Computed properties of Hf2Si2CGe3 (Cmm2)

Hf2Si2CGe3 was modelled from Sn2Si2CGe3 (Cmm2; itself made from SiGe by substitution) by replacing Sn by Hf.

r2SCAN: meta-GGA DFT (VASP), gave the structure
HSE06: hybrid DFT (VASP), at the r2SCAN geometry
PET-OMAD-S: machine-learned potential, relaxed for itself

Computing times, on virtual CPUs of a shared Intel Xeon server
Method | k-points | One run
r2SCAN (VASP) | 6×6×6 | 2.9 min on 2 CPUs
HSE06 (VASP) | 6×6×6 | 19 min on 16 CPUs
PET-OMAD-S | n/a | under 1 s on 1 CPU
One run is the wall time to compute the 8-atom cell from scratch, at fixed geometry with those k-points, plus any analysis of its bands, orbitals and charges, which differs between methods. HSE06 (VASP) takes its exact exchange from every second k-point along each axis.

An atom moved by 1.2 Å as the cell relaxed, so its bonds may not be those that it was built with. The cell's proportions changed by 60% as it relaxed. A machine-learned potential finds that this structure, once disturbed, distorts and gains at least 184 meV per atom. The formation energy's elemental references include diamond-cubic C. HSE06 tends to make a metal's bands too wide and its moments too large, so a GGA is often nearer to measurement. The density of states is a broadened average over interpolated bands, and can be 20% or more from the value at the Fermi level itself.

The crystal is orthorhombic (Cmm2). Its primitive cell in POSCAR format:
Hf2Si2CGe3
1.0
0 4.1846 -2.7338
0 4.1846 2.7338
6.4378 0 0
C Si Ge Hf
1 2 3 2
Direct
0 0 0.1714
0.7278 0.2722 0.0035
0.2722 0.7278 0.0035
0.5 0 0.7921
0.5 0.5 0.3896
0 0.5 0.7921
0.1801 0.1801 0.4239
0.8199 0.8199 0.4239

Formation energy (eV/atom): r2SCAN gives 0.170, PET-OMAD-S gives 0.135
Volume per atom (Å³): r2SCAN gives 18.41, PET-OMAD-S gives 18.30
Density of states at E_F (states/eV per atom): r2SCAN gives 0.33, HSE06 gives 0.21

It has no band gap in r2SCAN, and the states at the Fermi level are mainly Hf d. It has none in HSE06 either.

At 0 K, PET-OMAD-S finds it unstable, with imaginary vibration at the zone centre (down to 53i cm⁻¹). In r2SCAN it is unstable against its elements.